Relaxed structures: Sr2MgAu4Ge3

One point defect at a time was put into Sr2MgAu4Ge3: Au vacancy (site 3 of 3); Mg-on-Au antisite (site 3 of 3); O interstitial. The perfect cell has 30 atoms. Its lattice was held, and the atoms relaxed.

Sr2MgAu4Ge3 (P-4m2), relaxed in r2SCAN+rVV10:
{"group": "P-4m2", "cell": {"a": 4.422, "c": 10.932}, "sites": [["Au", "1c", 0.5, 0.5, 0.5], ["Au", "1d", 0, 0, 0.5], ["Au", "2g", 0, 0.5, 0.1369], ["Ge", "1b", 0.5, 0.5, 0], ["Ge", "2g", 0, 0.5, 0.3689], ["Mg", "1a", 0, 0, 0], ["Sr", "2g", 0, 0.5, 0.7391]]}

A neutral Au vacancy (site 3 of 3) in Sr2MgAu4Ge3 (P-4m2), 30-atom cell, relaxed in r2SCAN:
29
Lattice="4.45 4.45 0 -4.45 8.9 0 0 0 10.9627" pbc="T T T"
Ge 2.219 2.244 0.025
Ge 2.231 6.656 0.025
Au -2.209 4.442 1.459
Au 2.225 4.45 1.496
Au -2.241 8.909 1.459
Sr -0.005 6.652 2.8
Sr 0.005 11.148 2.8
Sr 0 2.225 2.957
Ge -2.232 4.468 4.029
Ge -2.218 8.882 4.029
Ge 2.225 4.45 4.077
Au -0.015 4.469 5.49
Au -2.225 6.675 5.489
Au 2.199 6.698 5.502
Au -4.435 8.882 5.49
Au 0 8.9 5.459
Au -2.199 11.102 5.502
Ge 0 2.225 6.906
Ge -0.025 6.655 6.978
Ge 0.025 11.145 6.978
Sr 2.225 4.45 8.057
Sr -2.202 8.912 8.103
Sr 2.202 8.888 8.103
Au 0.015 6.521 9.566
Au -0.015 11.279 9.566
Mg -0.015 0.405 10.853
Mg 0.015 4.045 10.853
Mg 0 8.9 10.927
Ge -2.225 6.675 10.959

A neutral Au vacancy (site 3 of 3) in Sr2MgAu4Ge3 (P-4m2), 30-atom cell, relaxed in PBEsol:
29
Lattice="4.4183 4.4183 0 -4.4183 8.8366 0 0 0 10.8919" pbc="T T T"
Ge 2.226 2.228 0.027
Ge 2.192 6.609 0.027
Au -2.188 4.414 1.456
Au 2.209 4.418 1.483
Au -2.23 8.841 1.456
Sr -0.004 6.602 2.79
Sr 0.004 11.071 2.79
Sr 0 2.209 2.918
Ge 2.209 4.418 4.048
Ge -2.201 8.827 4.009
Ge 2.201 8.846 4.009
Au -2.209 6.627 5.446
Au 0 8.837 5.435
Au 0.013 0.012 5.461
Au -0.013 4.406 5.461
Au 2.214 6.644 5.475
Au -2.214 11.029 5.475
Ge 0 2.209 6.95
Ge -0.014 6.603 6.91
Ge 0.014 11.07 6.91
Sr 2.209 4.418 8.013
Sr -2.177 8.839 8.05
Sr 2.177 8.834 8.05
Au 0.009 6.483 9.483
Au -0.009 11.19 9.483
Mg -0.01 0.41 10.752
Mg 0.01 4.008 10.752
Ge -2.209 6.627 10.886
Mg 0 8.837 10.858

A neutral Au vacancy (site 3 of 3) in Sr2MgAu4Ge3 (P-4m2), 30-atom cell, relaxed in r2SCAN+rVV10:
29
Lattice="4.4223 4.4223 0 -4.4223 8.8447 0 0 0 10.9319" pbc="T T T"
Ge 2.21 2.229 0.02
Ge 2.212 6.616 0.02
Au -2.193 4.415 1.459
Au 2.211 4.422 1.491
Au -2.229 8.852 1.459
Sr -0.003 6.61 2.793
Sr 0.003 11.079 2.793
Sr 0 2.211 2.937
Ge -2.218 4.437 4.016
Ge -2.205 8.83 4.016
Ge 2.211 4.422 4.059
Au 0 8.845 5.447
Au -0.013 4.43 5.477
Au -2.211 6.633 5.472
Au 2.197 6.655 5.489
Au -4.409 8.837 5.477
Au -2.197 11.035 5.489
Ge 0 2.211 6.928
Ge -0.022 6.613 6.955
Ge 0.022 11.076 6.955
Sr 2.211 4.422 8.043
Sr 2.185 8.833 8.086
Sr -2.185 8.857 8.086
Au 0.011 6.484 9.53
Au -0.011 11.205 9.53
Mg -0.013 0.406 10.81
Mg 0.013 4.016 10.81
Ge -2.211 6.633 10.927
Mg 0 8.845 10.896

A neutral Mg-on-Au antisite (site 3 of 3) in Sr2MgAu4Ge3 (P-4m2), 30-atom cell, relaxed in r2SCAN:
30
Lattice="4.45 4.45 0 -4.45 8.9 0 0 0 10.9627" pbc="T T T"
Ge 2.178 6.695 0.049
Ge -2.178 11.105 0.049
Mg -0.004 4.657 0.095
Mg 0.004 13.143 0.095
Au 2.225 4.45 1.536
Au -2.203 8.871 1.512
Au 2.203 8.929 1.512
Sr 0 2.225 2.839
Sr 0.015 6.7 2.902
Sr -0.015 11.1 2.902
Ge -2.216 4.454 4.042
Ge -2.234 8.896 4.042
Ge 2.225 4.45 4.062
Au -0.003 0.009 5.464
Au 2.194 2.214 5.467
Au 0.003 4.441 5.464
Au -2.225 6.675 5.462
Au 2.256 6.686 5.467
Au 0 8.9 5.467
Ge 0 2.225 6.913
Ge 0.009 6.672 6.863
Ge -0.009 11.128 6.863
Sr 2.225 4.45 8.048
Sr -2.245 4.501 8.067
Sr -2.205 8.849 8.067
Au 0.017 6.698 9.394
Au -0.017 11.102 9.394
Mg 0 2.225 9.545
Mg 0 8.9 10.941
Ge -2.225 6.675 10.953

A neutral Mg-on-Au antisite (site 3 of 3) in Sr2MgAu4Ge3 (P-4m2), 30-atom cell, relaxed in PBEsol:
30
Lattice="4.4183 4.4183 0 -4.4183 8.8366 0 0 0 10.8919" pbc="T T T"
Mg -0.004 4.573 0.093
Ge 2.17 6.642 0.054
Ge -2.17 11.032 0.054
Mg 0.004 13.101 0.093
Au 2.209 4.418 1.535
Au -2.184 8.811 1.508
Au 2.184 8.863 1.508
Sr 0 2.209 2.838
Sr 0.009 6.65 2.868
Sr -0.009 11.023 2.868
Ge -2.205 4.424 4.019
Ge 2.209 4.418 4.04
Ge -2.213 8.831 4.019
Au -0.001 4.427 5.428
Au -2.209 6.627 5.431
Au 2.216 6.639 5.43
Au 0 8.837 5.434
Au -2.216 11.035 5.43
Au 0.001 13.247 5.428
Ge 0 2.209 6.822
Ge 0.003 6.628 6.835
Ge -0.003 11.045 6.835
Sr 2.209 4.418 7.992
Sr -2.233 4.467 8.022
Sr -2.186 8.788 8.022
Mg 0 2.209 9.432
Au 0.019 6.633 9.35
Au -0.019 11.04 9.35
Ge -2.209 6.627 10.881
Mg 0 8.837 10.868

A neutral Mg-on-Au antisite (site 3 of 3) in Sr2MgAu4Ge3 (P-4m2), 30-atom cell, relaxed in r2SCAN+rVV10:
30
Lattice="4.4223 4.4223 0 -4.4223 8.8447 0 0 0 10.9319" pbc="T T T"
Ge 2.171 6.651 0.047
Ge -2.171 11.038 0.047
Mg -0.003 4.608 0.093
Mg 0.003 13.081 0.093
Au 2.211 4.422 1.537
Au -2.188 8.816 1.511
Au 2.188 8.873 1.511
Sr 0 2.211 2.834
Sr 0.013 6.657 2.885
Sr -0.013 11.033 2.885
Ge -2.204 4.428 4.027
Ge 2.211 4.422 4.047
Ge -2.218 8.839 4.027
Au -0.002 0.004 5.448
Au 0.002 4.419 5.448
Au -2.211 6.633 5.449
Au 2.187 2.2 5.451
Au 2.235 6.645 5.451
Au 0 8.845 5.452
Ge 0 2.211 6.888
Ge 0.007 6.631 6.855
Ge -0.007 11.058 6.855
Sr 2.211 4.422 8.028
Sr -2.233 4.471 8.05
Sr -2.19 8.796 8.05
Au 0.017 6.65 9.374
Au -0.017 11.04 9.374
Mg 0 2.211 9.5
Ge -2.211 6.633 10.922
Mg 0 8.845 10.91

A neutral O interstitial in Sr2MgAu4Ge3 (P-4m2), 30-atom cell, relaxed in r2SCAN:
31
Lattice="4.45 4.45 0 -4.45 8.9 0 0 0 10.9627" pbc="T T T"
Mg 0 4.45 0.063
Mg 4.442 4.453 0.084
Ge -2.225 6.704 0.111
Ge 2.225 6.675 0.147
Mg 0.008 8.898 0.084
Ge -2.225 11.096 0.111
Au 2.207 4.441 1.547
Au -2.207 4.459 1.547
Au -2.225 8.9 1.584
Sr 0 2.224 2.94
Sr 0 6.676 2.94
Sr 0 11.125 2.885
Ge 2.237 4.447 4.088
Ge -2.225 8.9 4.118
Ge 2.213 8.903 4.088
Au 2.239 2.241 5.543
Au 0 4.45 5.518
Au -2.239 6.659 5.543
Au 2.225 6.675 5.518
Au 0.005 8.989 5.518
Au -0.005 13.261 5.518
Ge 0.001 2.113 6.887
Ge -0.001 6.787 6.887
Ge 0 11.125 7.034
Sr 2.137 4.446 8.193
Sr -2.137 4.454 8.193
Sr -2.225 8.9 8.176
O 0 4.45 9.134
Au -0.014 2.045 9.472
Au 0.014 6.855 9.472
Au 0 11.125 9.57

A neutral O interstitial in Sr2MgAu4Ge3 (P-4m2), 30-atom cell, relaxed in PBEsol:
31
Lattice="4.4183 4.4183 0 -4.4183 8.8366 0 0 0 10.8919" pbc="T T T"
Mg 0 4.418 0.057
Mg 4.408 4.417 0.087
Ge 2.209 6.627 0.133
Ge -2.204 6.653 0.101
Mg 0.01 8.837 0.087
Ge -2.214 11.02 0.101
Au -2.188 4.428 1.548
Au 2.188 4.408 1.548
Au -2.209 8.837 1.578
Sr -0.002 2.207 2.918
Sr 0.002 6.629 2.918
Sr 0 11.046 2.865
Ge 2.216 4.416 4.07
Ge -2.209 8.837 4.093
Ge 2.203 8.839 4.07
Au 0 4.418 5.489
Au -2.225 6.615 5.509
Au 2.209 6.627 5.491
Au 0.004 8.917 5.478
Au -2.193 11.058 5.509
Au -0.004 13.175 5.478
Ge 0.004 2.111 6.855
Ge -0.004 6.725 6.855
Ge 0 11.046 6.983
Sr -2.14 4.423 8.137
Sr 2.14 4.414 8.137
Sr -2.209 8.837 8.127
O 0 4.418 9.038
Au -0.013 2.047 9.416
Au 0.013 6.79 9.416
Au 0 11.046 9.501

A neutral O interstitial in Sr2MgAu4Ge3 (P-4m2), 30-atom cell, relaxed in r2SCAN+rVV10:
31
Lattice="4.4223 4.4223 0 -4.4223 8.8447 0 0 0 10.9319" pbc="T T T"
Mg 0 4.422 0.066
Mg 4.414 4.424 0.084
Ge 2.211 6.633 0.142
Ge -2.21 6.661 0.107
Mg 0.008 8.843 0.084
Ge -2.212 11.028 0.107
Au -2.194 4.432 1.547
Au 2.194 4.413 1.547
Au -2.211 8.845 1.581
Sr -0.001 2.21 2.927
Sr 0.001 6.635 2.927
Sr 0 11.056 2.874
Ge 2.22 4.419 4.074
Ge -2.211 8.845 4.101
Ge 2.202 8.848 4.074
Au 2.224 2.225 5.527
Au 0 4.422 5.514
Au -2.224 6.619 5.527
Au 2.211 6.633 5.503
Au 0.004 8.929 5.5
Au -0.004 13.182 5.5
Ge 0.001 2.105 6.877
Ge -0.001 6.739 6.877
Ge 0 11.056 7.014
Sr -2.136 4.428 8.17
Sr 2.136 4.417 8.17
Sr -2.211 8.845 8.157
O 0 4.422 9.107
Au -0.014 2.038 9.446
Au 0.014 6.807 9.446
Au 0 11.056 9.537
